Relaxed structures: Zr3Mo3Si2

The amount of Zn in strained Zr3Mo3Si2 was varied, by putting it in place of one Si atom in cells of 32 and 16 atoms. In each cell the atoms and the lattice normal to the strained plane relaxed.

Zr3Mo3Si2 (R32), under -2% of biaxial strain in the (0001) plane ({111} on the underlying cubic axes), relaxed in PBEsol (GPAW):
{"group": "R32", "cell": {"a": 7.1, "c": 8.925}, "sites": [["Mo", "9d", 0, 0.754, 0], ["Si", "6c", 0, 0, 0.2455], ["Zr", "9e", 0, 0.2547, 0.5]]}

Zn substituting for Si in Zr3Mo3Si2 (R32), under -2% of biaxial strain in the (0001) plane ({111} on the underlying cubic axes), 12.5% Zn, relaxed in PBEsol (GPAW):
{"group": "R3", "cell": {"a": 14.199, "c": 8.97}, "sites": [["Mo", "9b", 0.0023, 0.1293, 0.0097], ["Mo", "9b", 0.0424, 0.7084, 0.3347], ["Mo", "9b", 0.0446, 0.2112, 0.337], ["Mo", "9b", 0.1642, 0.4487, 0.3261], ["Si", "3a", 0, 0, 0.2428], ["Si", "9b", 0.0006, 0.5001, 0.751], ["Si", "9b", 0.001, 0.5011, 0.2459], ["Zn", "3a", 0, 0, 0.7569], ["Zr", "9b", 0.0011, 0.3739, 0.4999], ["Zr", "9b", 0.0377, 0.8356, 0.8326], ["Zr", "9b", 0.1288, 0.1273, 0.4982], ["Zr", "9b", 0.1655, 0.7051, 0.8316]]}

Zn substituting for Si in Zr3Mo3Si2 (R32), under -2% of biaxial strain in the (0001) plane ({111} on the underlying cubic axes), 25% Zn, relaxed in PBEsol (GPAW):
{"group": "R3", "cell": {"a": 7.1, "c": 17.997}, "sites": [["Mo", "9b", 0.008, 0.2393, 0.003], ["Mo", "9b", 0.0786, 0.4093, 0.1627], ["Si", "3a", 0, 0, 0.1265], ["Si", "3a", 0, 0, 0.3782], ["Si", "3a", 0, 0, 0.8763], ["Zn", "3a", 0, 0, 0.6201], ["Zr", "9b", 0.0003, 0.7431, 0.7505], ["Zr", "9b", 0.0016, 0.744, 0.2501]]}
